Relaxed structures: CrP

The outermost plane of P on both faces of a (100) film of CrP was replaced by As or Sb. The film has 12 atoms in its cell. They relaxed, at the in-plane lattice that an earlier step gave it.

A (100) film of CrP, about 8 Å thick, relaxed in PBEsol (GPAW):
12
Lattice="3.0181 0 0 0 5.8901 0 0 0 20.1977" pbc="T T F"
P 2.264 2.575 6.583
Cr 0.755 1.06 7.517
Cr 2.264 4.755 7.503
P 0.755 3.288 8.365
P 2.264 0.38 9.163
Cr 0.755 1.833 10.131
Cr 2.264 4.057 10.066
P 0.755 5.51 11.034
P 2.264 2.602 11.832
Cr 0.755 1.135 12.695
Cr 2.264 4.831 12.68
P 0.755 3.316 13.615

A (100) film of CrP, about 8 Å thick, with Sb for the outermost P, spin-polarized, relaxed in PBEsol (GPAW) (doubtful):
12
Lattice="3.0181 0 0 0 5.8901 0 0 0 20.0024" pbc="T T F"
Sb 2.264 2.563 5.831
Cr 0.755 0.945 7.41
Cr 2.264 4.839 7.374
P 0.755 3.282 8.255
P 2.264 0.399 9.082
Cr 2.264 4.05 9.935
Cr 0.755 1.84 10.068
P 0.755 5.491 10.92
P 2.264 2.608 11.747
Cr 0.755 1.051 12.628
Cr 2.264 4.945 12.592
Sb 0.755 3.328 14.172
